Computed properties of TiRuPtSi2 (I-4m2)

TiRuPtSi2 was built from ZrRuPtSi2 (I-4m2; itself made from Co2HfSi2 by substitution) by replacing Zr by Ti.

PBE: plane-wave DFT (VASP), gave the structure
PET-OMat-S: machine-learned potential, relaxed for itself

Computing times, on virtual CPUs of a shared server
Method | k-points | One run
PBE (VASP) | 10×10×10 | 59 s on 1 CPU
PET-OMat-S | n/a | under 1 s on 1 CPU
One run is the wall time to compute the 5-atom cell from scratch, at fixed geometry with those k-points, plus any analysis of its bands, orbitals and charges, which differs between methods.

The plasma energy is the unscreened one, from the bands' slopes on the Fermi surface, which was sampled on a fine grid of its own, and not on the k-mesh. It is not the plasmon's energy, which is shifted by transitions between bands. Among metals that have been measured, Drude fits to optical data mostly come within 10% of such values for simple and noble metals. They are up to about 40% lower for transition metals and their compounds, and lower still for strongly correlated ones. The mean over directions is a root mean square. Spin-orbit coupling can matter with Pt: in tests on metals with 5d elements, it lowered the plasma energy by 5% typically and 17% at most. The product ρλ of resistivity and mean free path follows from the Fermi surface alone, which was sampled on a fine grid of its own, and not on the k-mesh. It assumes one mean free path λ for all electrons, and gives neither ρ nor λ by itself. The smaller it is, the less resistivity a thin film's or wire's surfaces add. As a guide to real films it is rough: among metals that have been measured, fits to resistivity against thickness match it for some, and are larger for most, at times tenfold. The mean over directions is a harmonic one, and can be far from the value in any one direction: here the values in the basal plane and along c differ by a factor of up to 1.7. Spin-orbit coupling can matter with Pt: in tests on W and Pt, it raised ρλ by 10 to 25%.

The crystal is tetragonal (I-4m2). Its primitive cell in extended XYZ format, in Å:
5
Lattice="0 -3.9451 0 -3.9451 0 0 1.9726 -1.9726 -4.9302" pbc="T T T"
Si -1.973 -1.973 -1.136
Si 0 -3.945 -3.795
Ti 0 0 0
Ru -1.973 -3.945 -2.465
Pt 0 -1.973 -2.465

Property | PBE | PET-OMat-S
Formation energy (eV/atom) | −0.628 | −0.626
Volume per atom (Å³) | 15.35 | 15.36
Drude plasma energy (mean over directions), in eV | 4.25 | n/a
Resistivity times mean free path, ρλ (mean over directions), in 10⁻¹⁶ Ω m² | 12.6 | n/a

It has no band gap in PBE, and the states at the Fermi level are mainly Ti d and Ru d.

At 0 K, PET-OMat-S finds it unstable, with imaginary vibration in a supercell of 40 atoms (down to 44i cm⁻¹).